Relaxed structures: CoAlSi

In CoAlSi, every Al atom was replaced by Zn, In, Sn or Tl. Each began in the structure of CoAlSi, and the atoms and the lattice relaxed within its symmetry.

CoAlSi (P21/m), relaxed in optB86b-vdW (VASP):
{"group": "P2_1/m", "cell": {"a": 4.572, "b": 3.867, "c": 4.857, "beta": 108.81}, "sites": [["Al", "2e", 0.1533, 0.75, 0.9007], ["Co", "2e", 0.122, 0.75, 0.3882], ["Si", "2e", 0.3801, 0.25, 0.606]]}

CoAlSi (P21/m), relaxed in mBEEF (VASP):
{"group": "P2_1/m", "cell": {"a": 4.522, "b": 3.82, "c": 4.815, "beta": 108.95}, "sites": [["Al", "2e", 0.1576, 0.75, 0.9019], ["Co", "2e", 0.1214, 0.75, 0.3887], ["Si", "2e", 0.3802, 0.25, 0.6033]]}

CoZnSi (P21/m), relaxed in HSE06 (our DFT code):
{"group": "P2_1/m", "cell": {"a": 4.496, "b": 3.85, "c": 4.95, "beta": 109.16}, "sites": [["Co", "2e", 0.1234, 0.75, 0.3984], ["Si", "2e", 0.3733, 0.25, 0.5797], ["Zn", "2e", 0.1525, 0.75, 0.9132]]}

CoInSi (P21/m), relaxed in HSE06 (our DFT code):
{"group": "P2_1/m", "cell": {"a": 4.567, "b": 3.978, "c": 5.276, "beta": 107.55}, "sites": [["Co", "2e", 0.1307, 0.75, 0.4028], ["In", "2e", 0.1965, 0.75, 0.9156], ["Si", "2e", 0.3618, 0.25, 0.5557]]}

CoSnSi (P21/m), relaxed in HSE06 (our DFT code):
{"group": "P2_1/m", "cell": {"a": 4.548, "b": 4.026, "c": 5.224, "beta": 106.13}, "sites": [["Co", "2e", 0.1253, 0.75, 0.3957], ["Si", "2e", 0.3543, 0.25, 0.5388], ["Sn", "2e", 0.215, 0.75, 0.9188]]}

CoTlSi (P21/m), relaxed in optB86b-vdW (VASP) (doubtful: it relaxed to a cell whose proportions differ from the given one's by over 8%):
{"group": "P2_1/m", "cell": {"a": 4.556, "b": 3.954, "c": 5.971, "beta": 109.06}, "sites": [["Co", "2e", 0.113, 0.75, 0.3969], ["Si", "2e", 0.3578, 0.25, 0.5347], ["Tl", "2e", 0.2169, 0.75, 0.9266]]}

CoTlSi (P21/m), relaxed in mBEEF (VASP):
{"group": "P2_1/m", "cell": {"a": 4.592, "b": 4.054, "c": 5.368, "beta": 105.3}, "sites": [["Co", "2e", 0.1396, 0.75, 0.4174], ["Si", "2e", 0.3539, 0.25, 0.5361], ["Tl", "2e", 0.2139, 0.75, 0.9274]]}

CoTlSi (P21/m), relaxed in HSE06 (our DFT code):
{"group": "P2_1/m", "cell": {"a": 4.584, "b": 4.111, "c": 5.342, "beta": 102.86}, "sites": [["Co", "2e", 0.1476, 0.75, 0.4232], ["Si", "2e", 0.3453, 0.25, 0.519], ["Tl", "2e", 0.2157, 0.75, 0.9289]]}

CoTlSi (P21/m), relaxed in LDA (CP2K):
{"group": "P2_1/m", "cell": {"a": 4.546, "b": 4.005, "c": 5.46, "beta": 106.24}, "sites": [["Co", "2e", 0.1315, 0.75, 0.4104], ["Si", "2e", 0.3532, 0.25, 0.5326], ["Tl", "2e", 0.2174, 0.75, 0.9291]]}

CoZnSi (P21/m), held on the lattice of CoAlSi, relaxed in HSE06 (our DFT code):
{"group": "P2_1/m", "cell": {"a": 4.508, "b": 3.869, "c": 4.807, "beta": 108.57}, "sites": [["Co", "2e", 0.1262, 0.75, 0.3988], ["Si", "2e", 0.371, 0.25, 0.5774], ["Zn", "2e", 0.1562, 0.75, 0.9124]]}
